Crystal record: Na3Mn2BiO6 (C2)

This crystal was derived from Na3Mn2SbO6 (C2/m) by replacing Sb by Bi.

Method
VASP relaxed the cell in HSE06, with PBE PAW potentials (O, Na_pv, Mn_pv, Bi_d), a 520 eV cutoff, Gaussian smearing of 0.02 eV, 25% exact exchange screened at 0.2 1/Å, and energies, forces and stresses corrected to twice the k-points along each axis by r2SCAN's change. A copy was also relaxed with r2SCAN (VASP) and the machine-learned potential SevenNet-0.

Computing times, on virtual CPUs of a shared Intel Xeon server
Method | k-points | One run
HSE06 (VASP) | 3×3×3 | not given
r2SCAN (VASP) | 6×6×5 | not given
rMS-RPBEl (VASP) | 6×6×5 | not given
SevenNet-0 | n/a | under 1 s on 1 CPU
PBEsol+DMFT (w2dynamics) | 8×8×6 | 8.5 min on 8 CPUs
One run is the wall time to compute the 12-atom cell from scratch, at fixed geometry with those k-points, plus any analysis of its bands, orbitals and charges, which differs between methods. Semilocal runs correct the energies, forces and stresses of HSE06 (VASP) for a coarse k-mesh, and a single run's time leaves them out. DMFT's k-points and times are for primitive cells, which can have fewer atoms, and one run covers its bands and all the iterations of its loop.

To within 0.02 Å, the relaxed crystal has the higher symmetry C2/m. In a test of crystals so near a higher symmetry, about one in twenty had stopped over 1 meV per atom short of its minimum. The last HSE06 run on this cell left a force of 0.07 eV/Å, so it isn't at rest in the electronic state that this run found. Spin-orbit coupling is left out of the properties listed below, though the crystal holds Bi. The formation energy's elemental references include antiferromagnetic fcc Mn. The HSE06 k-mesh is coarse, which can put its gap about 0.05 eV off. Bulk Na3Mn2BiO6 was computed with one antiparallel order, which can lower its symmetry. At its relaxed geometry under PBEsol, the parallel order ends about 65 meV per magnetic atom higher, and no other order was tried.

Structure
The crystal is monoclinic (C2). Its primitive cell in POSCAR format:
Na3Mn2BiO6
1.0
2.9095 -4.6489 -0.0534
2.9095 4.6489 -0.0534
-2.0723 0 5.5057
O Na Mn Bi
6 3 2 1
Direct
0.1922 0.1922 0.6956
0.8078 0.8078 0.3044
0.9108 0.523 0.7121
0.0891 0.4769 0.2878
0.477 0.0892 0.2879
0.5231 0.9109 0.7122
0.0001 0.9999 0
0.6711 0.3289 0
0.329 0.671 0
0.8352 0.1648 0.5
0.1645 0.8355 0.5
0.5 0.5 0.5

Properties
Method | Band gap (eV) | Formation energy (eV/atom) | Volume per atom (Å³) | Bulk modulus (GPa)
HSE06 | 2.32 | −1.615 | 12.33 | n/a
r2SCAN | 1.29 | −1.804 | 12.20 | n/a
SevenNet-0 | n/a | n/a | 12.74 | 76

In HSE06 the gap is indirect. Dynamical mean-field theory (PBEsol+DMFT in w2dynamics; U = 6.8 eV and J = 0.76 eV on Mn d; a static U of 8 eV on O p) describes the paramagnet at 600 K. Such results depend on U and J, and a gap is typically 0.6 eV off. The paramagnet is an insulator, whose states are 40% Mn d just below the gap and 67% just above. It has a gap of about 1.8 eV and unscreened d moments of up to 3.9 μB.

Stability
At 0 K, SevenNet-0 finds no imaginary vibration at the zone centre.